Relaxed structures: Cd2ZnTe3

A uniaxial stress strained Cd2ZnTe3 along [001]. Positive strain is tensile. The atoms and the rest of the lattice relaxed, so that the only stress is the imposed one.

Cd2ZnTe3 (Imm2), -0.75% uniaxial strain along [001], relaxed in PBEsol:
{"group": "Imm2", "cell": {"a": 4.489, "b": 13.495, "c": 6.316}, "sites": [["Cd", "4d", 0, 0.164, 0.9989], ["Te", "2a", 0, 0, 0.726], ["Te", "4d", 0, 0.3403, 0.763], ["Zn", "2b", 0, 0.5, 0.0003]]}

Cd2ZnTe3 (Imm2), +0.75% uniaxial strain along [001], relaxed in PBEsol:
{"group": "Imm2", "cell": {"a": 4.462, "b": 13.416, "c": 6.411}, "sites": [["Cd", "4d", 0, 0.1639, 0.9989], ["Te", "2a", 0, 0, 0.7262], ["Te", "4d", 0, 0.3403, 0.7629], ["Zn", "2b", 0, 0.5, 0.0002]]}

Cd2ZnTe3 (Imm2), +1.5% uniaxial strain along [001], relaxed in PBEsol:
{"group": "Imm2", "cell": {"a": 4.449, "b": 13.377, "c": 6.459}, "sites": [["Cd", "4d", 0, 0.1638, 0.0011], ["Te", "2a", 0, 0, 0.2737], ["Te", "4d", 0, 0.3403, 0.2372], ["Zn", "2b", 0, 0.5, 0.9998]]}

Cd2ZnTe3 (Imm2), +1.5% uniaxial strain along [001], other dimensions held, relaxed in PBEsol:
{"group": "Imm2", "cell": {"a": 4.476, "b": 13.455, "c": 6.459}, "sites": [["Cd", "4d", 0, 0.1638, 0.0009], ["Te", "2a", 0, 0, 0.2736], ["Te", "4d", 0, 0.3402, 0.2372], ["Zn", "2b", 0, 0.5, 0.0001]]}
